Relaxed structures: ZnO

In ZnO, every O atom was replaced by S or Se. Each began in the structure of ZnO, and the atoms and the lattice relaxed within its symmetry.

ZnO (F-43m), relaxed in rSCAN (GPAW):
{"group": "F-43m", "cell": {"a": 4.546}, "sites": [["O", "4d", 0.25, 0.25, 0.75], ["Zn", "4a", 0, 0, 0]]}

ZnSe (F-43m), relaxed in rSCAN (GPAW):
{"group": "F-43m", "cell": {"a": 5.656}, "sites": [["Se", "4d", 0.25, 0.25, 0.75], ["Zn", "4a", 0, 0, 0]]}
